Relaxed structures: Cd2Zn6S6TeSe

Biaxial strain was applied to Cd2Zn6S6TeSe in the (100) plane. Positive strain is tensile. Indices refer to the conventional cell of the ordered crystal (Pm). The atoms and the rest of the lattice relaxed, so that the only stress is the imposed one.

Cd2Zn6S6TeSe (Pm), +1% biaxial strain in the (100) plane, relaxed in PBEsol (VASP):
{"group": "Pm", "cell": {"a": 6.786, "b": 3.993, "c": 13.353, "beta": 100.07}, "sites": [["Cd", "1a", 0.002, 0, 0.9971], ["Cd", "1b", 0.4979, 0.5, 0.001], ["S", "1a", 0.0643, 0, 0.1897], ["S", "1a", 0.6369, 0, 0.925], ["S", "1a", 0.8977, 0, 0.6924], ["S", "1b", 0.1376, 0.5, 0.9203], ["S", "1b", 0.4032, 0.5, 0.691], ["S", "1b", 0.5592, 0.5, 0.1938], ["Se", "1a", 0.4774, 0, 0.44], ["Te", "1b", 0.9796, 0.5, 0.4383], ["Zn", "1a", 0.417, 0, 0.2509], ["Zn", "1a", 0.5832, 0, 0.748], ["Zn", "1a", 0.8264, 0, 0.516], ["Zn", "1b", 0.0836, 0.5, 0.743], ["Zn", "1b", 0.3536, 0.5, 0.5136], ["Zn", "1b", 0.9138, 0.5, 0.2405]]}

Cd2Zn6S6TeSe (Pm), +2% biaxial strain in the (100) plane, relaxed in PBEsol (VASP):
{"group": "Pm", "cell": {"a": 6.734, "b": 4.033, "c": 13.486, "beta": 100.29}, "sites": [["Cd", "1a", 0.0017, 0, 0.9974], ["Cd", "1b", 0.4976, 0.5, 0.0009], ["S", "1a", 0.0618, 0, 0.1893], ["S", "1a", 0.6327, 0, 0.9245], ["S", "1a", 0.9003, 0, 0.6921], ["S", "1b", 0.1332, 0.5, 0.9201], ["S", "1b", 0.4056, 0.5, 0.6906], ["S", "1b", 0.5566, 0.5, 0.1932], ["Se", "1a", 0.4777, 0, 0.4401], ["Te", "1b", 0.9793, 0.5, 0.438], ["Zn", "1a", 0.417, 0, 0.2515], ["Zn", "1a", 0.5844, 0, 0.7482], ["Zn", "1a", 0.8303, 0, 0.5165], ["Zn", "1b", 0.085, 0.5, 0.7436], ["Zn", "1b", 0.3567, 0.5, 0.5138], ["Zn", "1b", 0.9136, 0.5, 0.2409]]}

Cd2Zn6S6TeSe (Pm), +3% biaxial strain in the (100) plane, relaxed in PBEsol (VASP):
{"group": "Pm", "cell": {"a": 6.684, "b": 4.072, "c": 13.618, "beta": 100.53}, "sites": [["Cd", "1a", 0.0022, 0, 0.9975], ["Cd", "1b", 0.498, 0.5, 0.0009], ["S", "1a", 0.0598, 0, 0.1889], ["S", "1a", 0.6293, 0, 0.9241], ["S", "1a", 0.9028, 0, 0.6917], ["S", "1b", 0.1296, 0.5, 0.9198], ["S", "1b", 0.4082, 0.5, 0.6903], ["S", "1b", 0.5547, 0.5, 0.1925], ["Se", "1a", 0.4765, 0, 0.44], ["Te", "1b", 0.978, 0.5, 0.438], ["Zn", "1a", 0.4171, 0, 0.2516], ["Zn", "1a", 0.586, 0, 0.7487], ["Zn", "1a", 0.8323, 0, 0.5168], ["Zn", "1b", 0.0866, 0.5, 0.7441], ["Zn", "1b", 0.3586, 0.5, 0.5141], ["Zn", "1b", 0.9138, 0.5, 0.2415]]}

Cd2Zn6S6TeSe (Pm), +3% biaxial strain in the (100) plane, other dimensions held, relaxed in PBEsol (VASP):
{"group": "Pm", "cell": {"a": 6.847, "b": 4.072, "c": 13.618, "beta": 100.18}, "sites": [["Cd", "1a", 0.0015, 0, 0.9967], ["Cd", "1b", 0.498, 0.5, 0.9999], ["S", "1a", 0.063, 0, 0.1892], ["S", "1a", 0.6352, 0, 0.9248], ["S", "1a", 0.8988, 0, 0.6919], ["S", "1b", 0.1357, 0.5, 0.9208], ["S", "1b", 0.4041, 0.5, 0.6907], ["S", "1b", 0.5585, 0.5, 0.1927], ["Se", "1a", 0.4778, 0, 0.4406], ["Te", "1b", 0.9792, 0.5, 0.4388], ["Zn", "1a", 0.4167, 0, 0.2509], ["Zn", "1a", 0.5842, 0, 0.7484], ["Zn", "1a", 0.8282, 0, 0.516], ["Zn", "1b", 0.0845, 0.5, 0.7441], ["Zn", "1b", 0.3544, 0.5, 0.5136], ["Zn", "1b", 0.9137, 0.5, 0.2415]]}
